Computed properties of Pb2SiO4 (I4/mmm)

This crystal was modelled from Ca2SiO4 (I4/mmm) by replacing Ca by Mg, then replacing Mg by Pb.

The geometry is from PBE (Quantum ESPRESSO, 45 Ry cutoff) under symmetry constraints. Single-point runs followed with G0W0@PBE (VASP). Values from the machine-learned potential SevenNet-l3i5 follow a separate relaxation.

Computing times, on virtual CPUs of a shared server
Method | k-points | One run
PBE (Quantum ESPRESSO) | 7×7×7 | 3.8 min on 1 CPU
r2SCAN (VASP) | 7×7×7 | not given
HSE06@PBE (GPAW) | 4×4×4 | not given
G0W0@PBE (VASP) | 3×3×3 | not given
SevenNet-l3i5 | n/a | under 1 s on 1 CPU
One run is the wall time to compute the 7-atom cell from scratch, at fixed geometry with those k-points, plus any analysis of its bands, orbitals and charges, which differs between methods.

A machine-learned potential finds that this structure, once disturbed, distorts and gains at least 43 meV per atom. The G0W0@PBE k-mesh misses a band edge, which was reached by a step of 0.36 eV along the PBE bands. Spin-orbit coupling is left out of the properties listed below, though the crystal holds Pb.

The crystal is tetragonal (I4/mmm). Its primitive cell in extended XYZ format, in Å:
7
Lattice="0 -3.744 0 -3.744 0 0 1.872 -1.872 -6.7017" pbc="T T T"
O -1.872 0 0
O 0 -1.872 0
O 0 -3.744 -1.766
O -1.872 -1.872 -4.935
Si 0 0 0
Pb 0 -3.744 -4.816
Pb -1.872 -1.872 -1.886

Property | Method and value
Band gap (eV) | PBE gives 1.33, G0W0@PBE gives 1.82
Formation energy (eV/atom) | PBE gives −1.620, SevenNet-l3i5 gives −1.636
Volume per atom (Å³) | PBE gives 13.42, SevenNet-l3i5 gives 13.72
Harmonic-mean electron mass (m_e) | PBE gives 0.332
Harmonic-mean hole mass (m_e) | PBE gives 0.89
Highest TO phonon at Γ (cm⁻¹) | PBE gives 650, SevenNet-l3i5 gives 642

In PBE the gap is indirect; the valence edge is mainly O p; the conduction edge is mainly Pb p. The hybrid HSE06@PBE in the program GPAW disagrees on the band gap, giving 2.47 eV. Local-orbital LDA in the program CP2K disagrees on the volume per atom, giving 12.32 Å³.

At 0 K, PBE finds it unstable against strain.